Li2Dy3Ni2 (Pbcm)

The starting structure is that of Pr3Ni2Ga2 (Pbcm), with Pr replaced by Dy, and Ga replaced by Li.

VASP relaxed the atoms and the lattice in PBE, with PBE PAW potentials (Li_sv, Ni_pv, Dy_3), a 520 eV cutoff, Gaussian smearing of 0.1 eV and 5×4×2 k-points along the computed cell's own vectors. The spins are collinear and spin–orbit coupling is left out, so no moment has an orbital part. An atom's moment is the part within a sphere round it, so the atoms' moments needn't add up to the cell's.

Computing times, on virtual CPUs of a shared server
Method | k-points | Work | Runs | Total CPU time
PBE (VASP) | 5×4×2 | 1 cell of 28 atoms, relaxed | 5 | 10 h
A total includes any relaxation, mostly from another method's geometry, and further runs for band edges, spin states, other properties or references, whose cells and meshes can differ.

The atoms moved far, or the cell changed much in shape, as it relaxed. So its bonds may not be those of the starting structure. The 4f electrons of Dy are frozen in the core, as in Dy³⁺, so no computed moment includes theirs. By Hund's rules the free ion has 10 μB, from spin and orbit together, and a crystal's field can lower that. The PBE formation energy is against the pure elements, each relaxed by the same method, and has no fitted corrections. In a test on known compounds, such values lay typically 0.05 eV per atom from measured enthalpies, and over 0.18 in one case of ten. It doesn't show whether the crystal is stable against other compounds.

Property | Method and value
Net spin moment of the 28-atom cell, without the 4f electrons of Dy | PBE gives 0.00 μB
Formation energy | PBE gives −0.153 eV/atom
Volume | PBE gives 20.31 Å³ per atom

In PBE the state given has no atom with a moment of 0.1 μB or more, and no gap or one of under 0.1 eV. Its spins started with sizes of 1.5 μB on Ni. The crystal was first relaxed from a start with parallel spins, and two other patterns of signs were then tried at that geometry. Both ended with much the same moments as the first. An order that wasn't tried may lie lower. The relaxation kept the symmetry of the atoms and their starting spins. Any distortions of under 0.02 Å were then averaged out.

The crystal is orthorhombic, Pbcm (No. 57), with a = 5.470 Å, b = 7.175 Å, c = 14.490 Å. These and the sites are of the conventional cell, and the computed one has 28 atoms.

Element | Site | Position | Spin moment in PBE, without the 4f electrons of Dy (μB)
Li | 4d | 0.0911, 0.8971, 1/4 | 0.00
Li | 4c | 0.3762, 1/4, 0 | 0.00
Ni | 8e | 0.6630, 0.4557, 0.1011 | 0.00
Dy | 8e | 0.1528, 0.5956, 0.0915 | 0.00
Dy | 4d | 0.4175, 0.2292, 1/4 | 0.00